Relaxed structures: ZrTa4C5

Biaxial strain was applied to ZrTa4C5 in the (001) plane. Positive strain is tensile. Indices refer to the conventional cell of the ordered crystal (C2/m). On the cubic axes of the simpler crystal in which Zr and Ta aren't told apart, (001) is of the type {311}. The atoms and the rest of the lattice relaxed, so that the only stress is the imposed one.

ZrTa4C5 (C2/m), -2.4% biaxial strain in the (001) plane, relaxed in PBE (VASP):
{"group": "C2/m", "cell": {"a": 10.347, "b": 3.118, "c": 7.901, "beta": 119.09}, "sites": [["C", "2a", 0, 0, 0], ["C", "4i", 0.1045, 0.5, 0.3967], ["C", "4i", 0.2023, 0, 0.8065], ["Ta", "4i", 0.0995, 0.5, 0.8996], ["Ta", "4i", 0.1996, 0, 0.2956], ["Zr", "2c", 0, 0, 0.5]]}

ZrTa4C5 (C2/m), -1.2% biaxial strain in the (001) plane, relaxed in PBE (VASP):
{"group": "C2/m", "cell": {"a": 10.474, "b": 3.156, "c": 7.862, "beta": 119.28}, "sites": [["C", "2a", 0, 0, 0], ["C", "4i", 0.1047, 0.5, 0.3969], ["C", "4i", 0.2023, 0, 0.8063], ["Ta", "4i", 0.0997, 0.5, 0.8998], ["Ta", "4i", 0.1997, 0, 0.2957], ["Zr", "2c", 0, 0, 0.5]]}

ZrTa4C5 (C2/m), +1.2% biaxial strain in the (001) plane, relaxed in PBE (VASP):
{"group": "C2/m", "cell": {"a": 10.728, "b": 3.233, "c": 7.803, "beta": 119.78}, "sites": [["C", "2a", 0, 0, 0], ["C", "4i", 0.105, 0.5, 0.397], ["C", "4i", 0.2025, 0, 0.8065], ["Ta", "4i", 0.0996, 0.5, 0.9], ["Ta", "4i", 0.2002, 0, 0.2967], ["Zr", "2c", 0, 0, 0.5]]}

ZrTa4C5 (C2/m), +2.4% biaxial strain in the (001) plane, relaxed in PBE (VASP):
{"group": "C2/m", "cell": {"a": 10.856, "b": 3.271, "c": 7.78, "beta": 120.08}, "sites": [["C", "2a", 0, 0, 0], ["C", "4i", 0.1051, 0.5, 0.397], ["C", "4i", 0.2027, 0, 0.8067], ["Ta", "4i", 0.0993, 0.5, 0.9003], ["Ta", "4i", 0.2005, 0, 0.2975], ["Zr", "2c", 0, 0, 0.5]]}

ZrTa4C5 (C2/m), +2.4% biaxial strain in the (001) plane, other dimensions held, relaxed in PBE (VASP):
{"group": "C2/m", "cell": {"a": 10.855, "b": 3.271, "c": 7.877, "beta": 120.1}, "sites": [["C", "2a", 0, 0, 0], ["C", "4i", 0.1052, 0.5, 0.3968], ["C", "4i", 0.2027, 0, 0.8068], ["Ta", "4i", 0.0997, 0.5, 0.9004], ["Ta", "4i", 0.1999, 0, 0.2968], ["Zr", "2c", 0, 0, 0.5]]}
